Relaxed structures: ScCu2InO4

In strained ScCu2InO4, one O atom in 16 (site 1 of 2) was replaced by H, N or F. All runs used one cell of 32 atoms, in which the atoms and the lattice normal to the strained plane relaxed.

ScCu2InO4 (C2/m), under -0.75% of biaxial strain in the (001) plane (on the ordered crystal's own axes), relaxed in PBEsol:
{"group": "C2/m", "cell": {"a": 11.473, "b": 3.229, "c": 5.698, "beta": 98.68}, "sites": [["Cu", "4i", 0.2489, 0.5, 0.73], ["In", "2b", 0, 0.5, 0], ["O", "4i", 0.0897, 0.5, 0.6852], ["O", "4i", 0.0915, 0, 0.2025], ["Sc", "2c", 0, 0, 0.5]]}

H substituting for O (site 1 of 2) in ScCu2InO4 (C2/m), under -0.75% of biaxial strain in the (001) plane (on the ordered crystal's own axes), 1 in 16, relaxed in PBEsol:
32
Lattice="4.8433 -5.7361 -0.0121 -1.6147 -4.8113 -5.6914 6.4575 0.9248 -5.6787" pbc="T T T"
H 9.718 -8.549 -9.942
Cu 6.403 -6.974 -9.818
O 6.39 -5.17 -9.609
Sc 8.069 -4.381 -8.546
Sc 4.842 -4.39 -8.433
O 4.831 -9.224 -7.531
O 6.488 -3.551 -7.442
O 3.213 -3.508 -7.446
Cu 6.393 -1.734 -7.4
Cu 4.829 -7.434 -7.306
Cu 8.171 -7.44 -7.307
O 1.606 -5.665 -6.873
O 8.109 -5.676 -6.853
O 4.837 -5.681 -6.83
In -0.046 -4.829 -5.739
In 3.201 -4.818 -5.674
In 6.489 -4.826 -5.678
In 9.736 -4.776 -5.717
O 4.846 -3.937 -4.558
O 1.552 -3.972 -4.544
O 8.107 -3.934 -4.527
Cu 1.523 -2.205 -4.116
Cu 4.902 -2.159 -4.142
O 3.213 -6.156 -3.945
O 6.469 -6.139 -3.932
O 4.893 -0.354 -3.905
Cu 3.301 -8.019 -3.794
Sc 4.833 -5.279 -2.903
Sc 8.079 -5.271 -2.862
O 3.226 -4.399 -1.864
Cu 3.224 -2.611 -1.629
O -0.013 -0.899 -1.25

N substituting for O (site 1 of 2) in ScCu2InO4 (C2/m), under -0.75% of biaxial strain in the (001) plane (on the ordered crystal's own axes), 1 in 16, spin-polarized, relaxed in PBEsol:
32
Lattice="4.8433 -5.736 -0.0373 -1.6139 -4.8363 -5.6759 6.4583 0.8997 -5.6397" pbc="T T T"
N 9.688 -8.776 -10.203
Cu 6.445 -7.064 -9.737
O 6.484 -5.289 -9.511
Sc 4.845 -4.359 -8.528
Sc 8.077 -4.404 -8.5
O 4.847 -9.239 -7.531
O 3.218 -3.521 -7.429
O 6.473 -3.536 -7.433
Cu 4.845 -7.459 -7.278
Cu 6.46 -1.739 -7.262
Cu 8.107 -7.469 -7.211
O 1.565 -5.691 -6.796
O 4.842 -5.714 -6.816
O 8.126 -5.701 -6.798
In 6.463 -4.859 -5.684
In -0.033 -4.771 -5.655
In 3.226 -4.848 -5.682
In 9.72 -4.768 -5.656
O 1.652 -3.975 -4.509
O 4.848 -3.976 -4.543
O 8.033 -3.979 -4.509
Cu 3.24 -7.944 -4.172
Cu 1.64 -2.217 -4.089
Cu 4.825 -2.225 -4.089
O 6.453 -6.167 -3.913
O 3.236 -6.149 -3.914
O 4.819 -0.452 -3.834
Sc 4.841 -5.285 -2.859
Sc 3.228 0.435 -2.821
O 3.222 -4.39 -1.85
Cu 3.185 -2.607 -1.59
O -0.004 -0.886 -1.208

F substituting for O (site 1 of 2) in ScCu2InO4 (C2/m), under -0.75% of biaxial strain in the (001) plane (on the ordered crystal's own axes), 1 in 16, relaxed in PBEsol:
32
Lattice="4.8433 -5.7356 -0.0742 -1.6152 -4.8727 -5.7767 6.457 0.863 -5.7009" pbc="T T T"
F 9.685 -8.836 -10.276
Cu 6.49 -7.117 -9.89
O 6.446 -5.304 -9.701
Sc 6.466 -10.136 -8.715
Sc 4.845 -4.621 -8.554
O 4.851 -9.326 -7.641
O 3.269 -3.58 -7.602
O 6.405 -3.584 -7.585
Cu 8.08 -7.506 -7.518
Cu 4.834 -7.532 -7.409
Cu 6.389 -1.772 -7.43
O 1.694 -5.755 -6.996
O 8.005 -5.753 -7.004
O 4.835 -5.789 -6.88
In 0.054 -5.002 -5.843
In 9.632 -4.98 -5.842
In 6.461 -4.857 -5.764
In 3.224 -4.806 -5.766
O 1.544 -3.968 -4.651
O 4.858 -3.974 -4.612
O 8.118 -3.994 -4.639
Cu 1.511 -2.218 -4.13
Cu 4.893 -2.229 -4.108
O 6.464 -6.157 -3.972
O 3.204 -6.081 -3.983
Cu 3.248 -7.896 -3.908
O 4.868 -0.423 -3.933
Sc 4.844 -5.281 -2.936
Sc 1.599 -5.215 -2.931
O 3.231 -4.439 -1.85
Cu 3.304 -2.643 -1.67
O -0.003 -0.888 -1.165
